Relaxed structures: Sn2Si3C5

Biaxial strain was applied to Sn2Si3C5 in the (10-10) plane. Positive strain is tensile. Indices refer to the conventional cell of the ordered crystal (R3m). The atoms and the rest of the lattice relaxed, so that the only stress is the imposed one.

Sn2Si3C5 (R3m), +1% biaxial strain in the (10-10) plane, relaxed in PBEsol (VASP):
{"group": "Cm", "cell": {"a": 5.646, "b": 3.307, "c": 13.717, "beta": 97.63}, "sites": [["C", "2a", 0.0042, 0, 0.0114], ["C", "2a", 0.0948, 0.5, 0.7835], ["C", "2a", 0.2004, 0, 0.6006], ["C", "2a", 0.3067, 0.5, 0.4189], ["C", "2a", 0.3974, 0, 0.1911], ["Si", "2a", 0.0496, 0, 0.1482], ["Si", "2a", 0.2469, 0, 0.7404], ["Si", "2a", 0.352, 0.5, 0.5556], ["Sn", "2a", 0.1477, 0.5, 0.9464], ["Sn", "2a", 0.4503, 0, 0.354]]}

Sn2Si3C5 (R3m), +2% biaxial strain in the (10-10) plane, relaxed in PBEsol (VASP):
{"group": "Cm", "cell": {"a": 5.622, "b": 3.34, "c": 13.842, "beta": 97.28}, "sites": [["C", "2a", 0.0046, 0, 0.0115], ["C", "2a", 0.0951, 0.5, 0.7835], ["C", "2a", 0.2007, 0, 0.6007], ["C", "2a", 0.3073, 0.5, 0.4191], ["C", "2a", 0.3977, 0, 0.1911], ["Si", "2a", 0.0496, 0, 0.148], ["Si", "2a", 0.247, 0, 0.7401], ["Si", "2a", 0.3521, 0.5, 0.5554], ["Sn", "2a", 0.1466, 0.5, 0.9465], ["Sn", "2a", 0.4493, 0, 0.3541]]}

Sn2Si3C5 (R3m), +3% biaxial strain in the (10-10) plane, relaxed in PBEsol (VASP):
{"group": "Cm", "cell": {"a": 5.599, "b": 3.373, "c": 13.968, "beta": 96.97}, "sites": [["C", "2a", 0.005, 0, 0.0117], ["C", "2a", 0.0952, 0.5, 0.7835], ["C", "2a", 0.2009, 0, 0.6008], ["C", "2a", 0.3079, 0.5, 0.4193], ["C", "2a", 0.398, 0, 0.1911], ["Si", "2a", 0.0497, 0, 0.1477], ["Si", "2a", 0.247, 0, 0.7399], ["Si", "2a", 0.3523, 0.5, 0.5552], ["Sn", "2a", 0.1456, 0.5, 0.9466], ["Sn", "2a", 0.4485, 0, 0.3542]]}

Sn2Si3C5 (R3m), +3% biaxial strain in the (10-10) plane, other dimensions held, relaxed in PBEsol (VASP):
{"group": "Cm", "cell": {"a": 5.671, "b": 3.373, "c": 13.993, "beta": 97.76}, "sites": [["C", "2a", 0.0045, 0, 0.0115], ["C", "2a", 0.0957, 0.5, 0.7835], ["C", "2a", 0.2007, 0, 0.6007], ["C", "2a", 0.3069, 0.5, 0.419], ["C", "2a", 0.3981, 0, 0.1911], ["Si", "2a", 0.05, 0, 0.1477], ["Si", "2a", 0.2477, 0, 0.74], ["Si", "2a", 0.3522, 0.5, 0.5552], ["Sn", "2a", 0.1458, 0.5, 0.9469], ["Sn", "2a", 0.4483, 0, 0.3545]]}
